Relaxed structures: TaWMoS6

Biaxial strain was applied to TaWMoS6 in the (001) plane. Positive strain is tensile. Indices refer to the conventional cell of the ordered crystal (Cm). The atoms and the rest of the lattice relaxed, so that the only stress is the imposed one.

TaWMoS6 (Cm), relaxed in r2SCAN+D3(BJ) (VASP):
{"group": "Cm", "cell": {"a": 12.232, "b": 3.231, "c": 9.604, "beta": 120.13}, "sites": [["Mo", "2a", 0.0029, 0, 0.0035], ["S", "2a", 0.0598, 0.5, 0.8636], ["S", "2a", 0.162, 0.5, 0.58], ["S", "2a", 0.2254, 0, 0.1948], ["S", "2a", 0.3348, 0, 0.9208], ["S", "2a", 0.3909, 0.5, 0.522], ["S", "2a", 0.4997, 0.5, 0.2512], ["Ta", "2a", 0.3329, 0, 0.6642], ["W", "2a", 0.1664, 0.5, 0.3311]]}

TaWMoS6 (Cm), relaxed in rev-vdW-DF2 (VASP):
{"group": "Cm", "cell": {"a": 12.2, "b": 3.229, "c": 9.596, "beta": 120.1}, "sites": [["Mo", "2a", 0.0029, 0, 0.0033], ["S", "2a", 0.0615, 0.5, 0.8635], ["S", "2a", 0.1602, 0.5, 0.5802], ["S", "2a", 0.2269, 0, 0.1944], ["S", "2a", 0.3332, 0, 0.9211], ["S", "2a", 0.3927, 0.5, 0.5219], ["S", "2a", 0.498, 0.5, 0.2512], ["Ta", "2a", 0.333, 0, 0.6645], ["W", "2a", 0.1664, 0.5, 0.3311]]}

TaWMoS6 (Cm), -2% biaxial strain in the (001) plane, relaxed in r2SCAN+D3(BJ) (VASP):
{"group": "Cm", "cell": {"a": 11.991, "b": 3.166, "c": 9.592, "beta": 119.43}, "sites": [["Mo", "2a", 0.0032, 0, 0.0041], ["S", "2a", 0.0625, 0.5, 0.8635], ["S", "2a", 0.1587, 0.5, 0.5794], ["S", "2a", 0.2283, 0, 0.1948], ["S", "2a", 0.3316, 0, 0.9199], ["S", "2a", 0.394, 0.5, 0.5221], ["S", "2a", 0.4965, 0.5, 0.2505], ["Ta", "2a", 0.3332, 0, 0.6649], ["W", "2a", 0.1669, 0.5, 0.332]]}

TaWMoS6 (Cm), -2% biaxial strain in the (001) plane, relaxed in rev-vdW-DF2 (VASP):
{"group": "Cm", "cell": {"a": 11.955, "b": 3.164, "c": 9.58, "beta": 119.36}, "sites": [["Mo", "2a", 0.0032, 0, 0.004], ["S", "2a", 0.0642, 0.5, 0.8633], ["S", "2a", 0.1569, 0.5, 0.5797], ["S", "2a", 0.2299, 0, 0.1943], ["S", "2a", 0.33, 0, 0.9203], ["S", "2a", 0.3958, 0.5, 0.5219], ["S", "2a", 0.4947, 0.5, 0.2506], ["Ta", "2a", 0.3333, 0, 0.6653], ["W", "2a", 0.1669, 0.5, 0.332]]}

TaWMoS6 (Cm), -1% biaxial strain in the (001) plane, relaxed in r2SCAN+D3(BJ) (VASP):
{"group": "Cm", "cell": {"a": 12.113, "b": 3.199, "c": 9.599, "beta": 119.79}, "sites": [["Mo", "2a", 0.0031, 0, 0.0038], ["S", "2a", 0.0612, 0.5, 0.8636], ["S", "2a", 0.1603, 0.5, 0.5797], ["S", "2a", 0.2269, 0, 0.1949], ["S", "2a", 0.3332, 0, 0.9203], ["S", "2a", 0.3924, 0.5, 0.5221], ["S", "2a", 0.4981, 0.5, 0.2508], ["Ta", "2a", 0.333, 0, 0.6646], ["W", "2a", 0.1666, 0.5, 0.3316]]}

TaWMoS6 (Cm), -1% biaxial strain in the (001) plane, relaxed in rev-vdW-DF2 (VASP):
{"group": "Cm", "cell": {"a": 12.077, "b": 3.196, "c": 9.589, "beta": 119.75}, "sites": [["Mo", "2a", 0.003, 0, 0.0037], ["S", "2a", 0.0629, 0.5, 0.8634], ["S", "2a", 0.1585, 0.5, 0.5799], ["S", "2a", 0.2285, 0, 0.1944], ["S", "2a", 0.3316, 0, 0.9206], ["S", "2a", 0.3943, 0.5, 0.522], ["S", "2a", 0.4963, 0.5, 0.2508], ["Ta", "2a", 0.3331, 0, 0.6649], ["W", "2a", 0.1666, 0.5, 0.3316]]}

TaWMoS6 (Cm), +1% biaxial strain in the (001) plane, relaxed in r2SCAN+D3(BJ) (VASP):
{"group": "Cm", "cell": {"a": 12.358, "b": 3.263, "c": 9.609, "beta": 120.48}, "sites": [["Mo", "2a", 0.0028, 0, 0.0032], ["S", "2a", 0.0014, 0, 0.2517], ["S", "2a", 0.0583, 0.5, 0.8635], ["S", "2a", 0.1637, 0.5, 0.5805], ["S", "2a", 0.2238, 0, 0.1947], ["S", "2a", 0.3365, 0, 0.9213], ["S", "2a", 0.3893, 0.5, 0.5219], ["Ta", "2a", 0.3327, 0, 0.6638], ["W", "2a", 0.1662, 0.5, 0.3307]]}

TaWMoS6 (Cm), +1% biaxial strain in the (001) plane, relaxed in rev-vdW-DF2 (VASP):
{"group": "Cm", "cell": {"a": 12.321, "b": 3.261, "c": 9.6, "beta": 120.44}, "sites": [["Mo", "2a", 0.0027, 0, 0.003], ["S", "2a", 0.06, 0.5, 0.8635], ["S", "2a", 0.162, 0.5, 0.5807], ["S", "2a", 0.2254, 0, 0.1943], ["S", "2a", 0.3349, 0, 0.9216], ["S", "2a", 0.3911, 0.5, 0.5218], ["S", "2a", 0.4997, 0.5, 0.2516], ["Ta", "2a", 0.3328, 0, 0.6641], ["W", "2a", 0.1662, 0.5, 0.3307]]}

TaWMoS6 (Cm), +2% biaxial strain in the (001) plane, relaxed in r2SCAN+D3(BJ) (VASP):
{"group": "Cm", "cell": {"a": 12.48, "b": 3.295, "c": 9.611, "beta": 120.8}, "sites": [["Mo", "2a", 0.0026, 0, 0.0029], ["S", "2a", 0.0031, 0, 0.2522], ["S", "2a", 0.0569, 0.5, 0.8634], ["S", "2a", 0.1654, 0.5, 0.581], ["S", "2a", 0.2223, 0, 0.1945], ["S", "2a", 0.3381, 0, 0.9219], ["S", "2a", 0.3878, 0.5, 0.5217], ["Ta", "2a", 0.3326, 0, 0.6635], ["W", "2a", 0.166, 0.5, 0.3303]]}

TaWMoS6 (Cm), +2% biaxial strain in the (001) plane, relaxed in rev-vdW-DF2 (VASP):
{"group": "Cm", "cell": {"a": 12.443, "b": 3.293, "c": 9.602, "beta": 120.75}, "sites": [["Mo", "2a", 0.4974, 0.5, 0.9973], ["S", "2a", 0.1106, 0, 0.4785], ["S", "2a", 0.1633, 0.5, 0.0777], ["S", "2a", 0.2762, 0.5, 0.8059], ["S", "2a", 0.3362, 0, 0.4187], ["S", "2a", 0.4414, 0, 0.1367], ["S", "2a", 0.4986, 0.5, 0.7478], ["Ta", "2a", 0.1673, 0.5, 0.3362], ["W", "2a", 0.334, 0, 0.6698]]}

TaWMoS6 (Cm), +2% biaxial strain in the (001) plane, other dimensions held, relaxed in r2SCAN+D3(BJ) (VASP):
{"group": "Cm", "cell": {"a": 12.48, "b": 3.295, "c": 9.654, "beta": 120.64}, "sites": [["Mo", "2a", 0.0027, 0, 0.0031], ["S", "2a", 0.0032, 0, 0.2519], ["S", "2a", 0.0568, 0.5, 0.8637], ["S", "2a", 0.1655, 0.5, 0.5805], ["S", "2a", 0.2222, 0, 0.1948], ["S", "2a", 0.3382, 0, 0.9214], ["S", "2a", 0.3876, 0.5, 0.5219], ["Ta", "2a", 0.3327, 0, 0.6637], ["W", "2a", 0.1661, 0.5, 0.3305]]}

TaWMoS6 (Cm), +2% biaxial strain in the (001) plane, other dimensions held, relaxed in rev-vdW-DF2 (VASP):
{"group": "Cm", "cell": {"a": 12.443, "b": 3.293, "c": 9.644, "beta": 120.59}, "sites": [["Mo", "2a", 0.4974, 0.5, 0.9971], ["S", "2a", 0.1107, 0, 0.4783], ["S", "2a", 0.1633, 0.5, 0.0782], ["S", "2a", 0.2763, 0.5, 0.8056], ["S", "2a", 0.3362, 0, 0.4193], ["S", "2a", 0.4416, 0, 0.1364], ["S", "2a", 0.4985, 0.5, 0.7482], ["Ta", "2a", 0.1673, 0.5, 0.3361], ["W", "2a", 0.3339, 0, 0.6696]]}
